Relaxed structures: Sc3Cu2Zn

In Sc3Cu2Zn, every Cu atom was replaced by Mn, Ni, Ag or Au. Each began in the structure of Sc3Cu2Zn, and the atoms and the lattice relaxed within its symmetry.

Sc3Cu2Zn (P4/mmm), relaxed in PBEsol (our DFT code):
{"group": "P4/mmm", "cell": {"a": 3.223, "c": 9.829}, "sites": [["Cu", "2h", 0.5, 0.5, 0.1659], ["Sc", "1a", 0, 0, 0], ["Sc", "2g", 0, 0, 0.3256], ["Zn", "1d", 0.5, 0.5, 0.5]]}

Sc3Cu2Zn (P4/mmm), relaxed in LDA (SIESTA):
{"group": "P4/mmm", "cell": {"a": 3.166, "c": 9.642}, "sites": [["Cu", "2h", 0.5, 0.5, 0.1669], ["Sc", "1a", 0, 0, 0], ["Sc", "2g", 0, 0, 0.3258], ["Zn", "1d", 0.5, 0.5, 0.5]]}

Sc3Mn2Zn (P4/mmm), spin-polarized, unstable to distortion according to a learned potential, relaxed in AM05 (VASP):
{"group": "P4/mmm", "cell": {"a": 3.163, "c": 10.003}, "sites": [["Mn", "2h", 0.5, 0.5, 0.1569], ["Sc", "1a", 0, 0, 0], ["Sc", "2g", 0, 0, 0.3171], ["Zn", "1d", 0.5, 0.5, 0.5]]}

Sc3Mn2Zn (P4/mmm), spin-polarized, unstable to distortion according to a learned potential, relaxed in r2SCAN (our DFT code) (doubtful):
{"group": "P4/mmm", "cell": {"a": 3.394, "c": 9.978}, "sites": [["Mn", "2h", 0.5, 0.5, 0.1632], ["Sc", "1a", 0, 0, 0], ["Sc", "2g", 0, 0, 0.3352], ["Zn", "1d", 0.5, 0.5, 0.5]]}

Sc3Mn2Zn (P4/mmm), spin-polarized, unstable to distortion according to a learned potential, relaxed in HSE06 (our DFT code) (doubtful):
{"group": "P4/mmm", "cell": {"a": 3.423, "c": 10.334}, "sites": [["Mn", "2h", 0.5, 0.5, 0.1682], ["Sc", "1a", 0, 0, 0], ["Sc", "2g", 0, 0, 0.3373], ["Zn", "1d", 0.5, 0.5, 0.5]]}

Sc3Mn2Zn (P4/mmm), spin-polarized, unstable to distortion according to a learned potential, relaxed in LDA (SIESTA):
{"group": "P4/mmm", "cell": {"a": 3.104, "c": 9.745}, "sites": [["Mn", "2h", 0.5, 0.5, 0.1584], ["Sc", "1a", 0, 0, 0], ["Sc", "2g", 0, 0, 0.3167], ["Zn", "1d", 0.5, 0.5, 0.5]]}

Sc3Ni2Zn (P4/mmm), relaxed in PBEsol (our DFT code):
{"group": "P4/mmm", "cell": {"a": 3.181, "c": 9.54}, "sites": [["Ni", "2h", 0.5, 0.5, 0.1611], ["Sc", "1a", 0, 0, 0], ["Sc", "2g", 0, 0, 0.3197], ["Zn", "1d", 0.5, 0.5, 0.5]]}

Sc3Ni2Zn (P4/mmm), relaxed in AM05 (VASP):
{"group": "P4/mmm", "cell": {"a": 3.186, "c": 9.559}, "sites": [["Ni", "2h", 0.5, 0.5, 0.1611], ["Sc", "1a", 0, 0, 0], ["Sc", "2g", 0, 0, 0.3197], ["Zn", "1d", 0.5, 0.5, 0.5]]}

Sc3Ni2Zn (P4/mmm), relaxed in r2SCAN (our DFT code):
{"group": "P4/mmm", "cell": {"a": 3.205, "c": 9.63}, "sites": [["Ni", "2h", 0.5, 0.5, 0.1608], ["Sc", "1a", 0, 0, 0], ["Sc", "2g", 0, 0, 0.3199], ["Zn", "1d", 0.5, 0.5, 0.5]]}

Sc3Ni2Zn (P4/mmm), relaxed in HSE06 (our DFT code):
{"group": "P4/mmm", "cell": {"a": 3.211, "c": 9.737}, "sites": [["Ni", "2h", 0.5, 0.5, 0.1607], ["Sc", "1a", 0, 0, 0], ["Sc", "2g", 0, 0, 0.3147], ["Zn", "1d", 0.5, 0.5, 0.5]]}

Sc3Ag2Zn (P4/mmm), relaxed in AM05 (VASP):
{"group": "P4/mmm", "cell": {"a": 3.351, "c": 10.139}, "sites": [["Ag", "2h", 0.5, 0.5, 0.1717], ["Sc", "1a", 0, 0, 0], ["Sc", "2g", 0, 0, 0.3405], ["Zn", "1d", 0.5, 0.5, 0.5]]}

Sc3Ag2Zn (P4/mmm), relaxed in HSE06 (our DFT code):
{"group": "P4/mmm", "cell": {"a": 3.416, "c": 10.162}, "sites": [["Ag", "2h", 0.5, 0.5, 0.1709], ["Sc", "1a", 0, 0, 0], ["Sc", "2g", 0, 0, 0.3392], ["Zn", "1d", 0.5, 0.5, 0.5]]}

Sc3Ag2Zn (P4/mmm), relaxed in LDA (SIESTA):
{"group": "P4/mmm", "cell": {"a": 3.303, "c": 9.899}, "sites": [["Ag", "2h", 0.5, 0.5, 0.1733], ["Sc", "1a", 0, 0, 0], ["Sc", "2g", 0, 0, 0.3416], ["Zn", "1d", 0.5, 0.5, 0.5]]}

Sc3Au2Zn (P4/mmm), relaxed in AM05 (VASP):
{"group": "P4/mmm", "cell": {"a": 3.351, "c": 9.943}, "sites": [["Au", "2h", 0.5, 0.5, 0.1724], ["Sc", "1a", 0, 0, 0], ["Sc", "2g", 0, 0, 0.3373], ["Zn", "1d", 0.5, 0.5, 0.5]]}

Sc3Au2Zn (P4/mmm), relaxed in HSE06 (our DFT code):
{"group": "P4/mmm", "cell": {"a": 3.401, "c": 10.005}, "sites": [["Au", "2h", 0.5, 0.5, 0.1718], ["Sc", "1a", 0, 0, 0], ["Sc", "2g", 0, 0, 0.3356], ["Zn", "1d", 0.5, 0.5, 0.5]]}

Sc3Au2Zn (P4/mmm), relaxed in LDA (SIESTA):
{"group": "P4/mmm", "cell": {"a": 3.307, "c": 9.705}, "sites": [["Au", "2h", 0.5, 0.5, 0.173], ["Sc", "1a", 0, 0, 0], ["Sc", "2g", 0, 0, 0.3391], ["Zn", "1d", 0.5, 0.5, 0.5]]}

Sc3Ag2Zn (P4/mmm), held on the lattice of Sc3Cu2Zn, relaxed in PBEsol (our DFT code):
{"group": "P4/mmm", "cell": {"a": 3.223, "c": 9.829}, "sites": [["Ag", "2h", 0.5, 0.5, 0.1725], ["Sc", "1a", 0, 0, 0], ["Sc", "2g", 0, 0, 0.3419], ["Zn", "1d", 0.5, 0.5, 0.5]]}

Sc3Ag2Zn (P4/mmm), held on the lattice of Sc3Cu2Zn, relaxed in AM05 (VASP):
{"group": "P4/mmm", "cell": {"a": 3.23, "c": 9.852}, "sites": [["Ag", "2h", 0.5, 0.5, 0.1724], ["Sc", "1a", 0, 0, 0], ["Sc", "2g", 0, 0, 0.3417], ["Zn", "1d", 0.5, 0.5, 0.5]]}

Sc3Ag2Zn (P4/mmm), held on the lattice of Sc3Cu2Zn, relaxed in r2SCAN (our DFT code):
{"group": "P4/mmm", "cell": {"a": 3.251, "c": 9.91}, "sites": [["Ag", "2h", 0.5, 0.5, 0.1725], ["Sc", "1a", 0, 0, 0], ["Sc", "2g", 0, 0, 0.3417], ["Zn", "1d", 0.5, 0.5, 0.5]]}

Sc3Ag2Zn (P4/mmm), held on the lattice of Sc3Cu2Zn, relaxed in HSE06 (our DFT code):
{"group": "P4/mmm", "cell": {"a": 3.287, "c": 9.946}, "sites": [["Ag", "2h", 0.5, 0.5, 0.1714], ["Sc", "1a", 0, 0, 0], ["Sc", "2g", 0, 0, 0.3402], ["Zn", "1d", 0.5, 0.5, 0.5]]}

Sc3Ag2Zn (P4/mmm), held on the lattice of Sc3Cu2Zn, relaxed in LDA (SIESTA):
{"group": "P4/mmm", "cell": {"a": 3.165, "c": 9.643}, "sites": [["Ag", "2h", 0.5, 0.5, 0.1737], ["Sc", "1a", 0, 0, 0], ["Sc", "2g", 0, 0, 0.3431], ["Zn", "1d", 0.5, 0.5, 0.5]]}
